Hexagonal CrFeGe from first principles

The starting structure is that of CrCoAs (P-62m), with Co replaced by Fe and As replaced by Ge.

Structure relaxed by PBEsol in a DFT program. Also run on that structure: r2SCAN. Relaxed separately: the machine-learned potential PET-OMat-S.

Computing times, on virtual CPUs of a shared Intel Xeon (Granite Rapids) server
Method | k-points | One run
PBEsol | 6×6×10 | 3.4 min on 2 CPUs
r2SCAN | 6×6×10 | 5.3 min on 1 CPU
PET-OMat-S | n/a | under 1 s on 1 CPU
One run is the wall time to compute the 9-atom cell from scratch, at fixed geometry with those k-points, plus any analysis of its bands, orbitals and charges, which differs between methods.

The density of states is a broadened average over interpolated bands, and can be 20% or more from the value at the Fermi level itself. The spins were started parallel, and another order may lie lower.

The crystal is hexagonal (P-62m). Its primitive cell in JSON:
{"lattice_angstrom": [[6.2127, 0.0, 0.0], [-3.1064, 5.3804, 0.0], [0.0, 0.0, 3.3221]], "species": ["Cr", "Cr", "Cr", "Fe", "Fe", "Fe", "Ge", "Ge", "Ge"], "fractional": [[0.5933, 0.0, 0.0], [0.0, 0.5933, 0.0], [0.4067, 0.4067, 0.0], [0.2559, 0.0, 0.5], [0.0, 0.2559, 0.5], [0.7441, 0.7441, 0.5], [0.3333, 0.6667, 0.5], [0.6667, 0.3333, 0.5], [0.0, 0.0, 0.0]]}

Property | Method and value
Formation energy (eV/atom) | PBEsol gives 0.006, PET-OMat-S gives 0.016
Spin moment per atom (μB) | PBEsol gives 0.92, r2SCAN gives 1.59
Volume per atom (Å³) | PBEsol gives 12.34, PET-OMat-S gives 13.13
Bulk modulus (GPa) | PET-OMat-S gives 115
Density of states at E_F (states/eV per atom) | PBEsol gives 0.88, r2SCAN gives 1.11

It has no band gap in PBEsol, and the states at the Fermi level are mainly Cr d and Fe d.

At 0 K, PET-OMat-S finds a vibration that is very soft or unstable.